Crystal record: K3LuH2F4 (C2/m)

K3LuH2F4 was modelled from K3ScF6 (C2/m) by replacing 33.3% of the F by H in an ordered pattern, then replacing Sc by Lu.

Our DFT code relaxed the cell in HSE06, with our DFT code's soft PAW datasets, plane waves to 420 eV, Gaussian smearing of 0.02 eV. A copy was also relaxed with r2SCAN (our DFT code) and the machine-learned potential PET-MAD-S 1.6.

Computing times, on virtual CPUs of a shared AMD EPYC server
Method | k-points | One run
HSE06 (our DFT code) | 5×5×5 | 66 s on 2 CPUs
HSE06 (VASP) | 3×3×3 | not given
r2SCAN (our DFT code) | 5×5×5 | 51 s on 1 CPU
r2SCAN+rVV10 (our DFT code) | 5×5×5 | 33 s on 1 CPU
TM (VASP) | 5×5×5 | not given
B3PW91 (VASP) | 3×3×3 | not given
HSE06+BSE (VASP) | 5×5×5 | not given
PET-MAD-S 1.6 | n/a | under 1 s on 1 CPU
One run is the wall time to compute the 10-atom cell from scratch, at fixed geometry with those k-points, plus any analysis of its bands, orbitals and charges, which differs between methods. Semilocal runs correct the energies, forces and stresses of HSE06 (VASP) for a coarse k-mesh, and a single run's time leaves them out. The time of a method with +BSE in its name includes its semilocal bands and screening, but not the run whose gap it borrows.

The crystal is monoclinic (C2/m). Its primitive cell in POSCAR format:
K3LuH2F4
1.0
5.5995 -3.2195 0.1281
5.5995 3.2195 0.1281
-3.635 0 5.2985
H F K Lu
2 4 3 1
Direct
0.2899 0.2899 0.1693
0.7101 0.7101 0.8307
0.8004 0.3391 0.3515
0.1996 0.6609 0.6485
0.6609 0.1996 0.6485
0.3391 0.8004 0.3515
0 0 0
0.2459 0.2459 0.711
0.7541 0.7541 0.289
0.5 0.5 0.5

Lu has 4 F at 2.13 and 2 H at 2.14 Å.

Property | HSE06 | r2SCAN | PET-MAD-S 1.6
Band gap (eV) | 5.54 | 4.83 | n/a
Formation energy (eV/atom) | −2.410 | −2.506 | −2.537
Volume per atom (Å³) | 19.40 | 18.86 | 18.59
Bulk modulus (GPa) | n/a | n/a | 28
Shear modulus (GPa) | n/a | n/a | 14

In HSE06 the gap is indirect; the valence edge is mainly H s.

At 0 K, PBEsol in our DFT code finds no imaginary vibration at the zone centre, though PET-MAD-S 1.6 finds it unstable, with imaginary vibration in a supercell of 80 atoms (down to 44i cm⁻¹).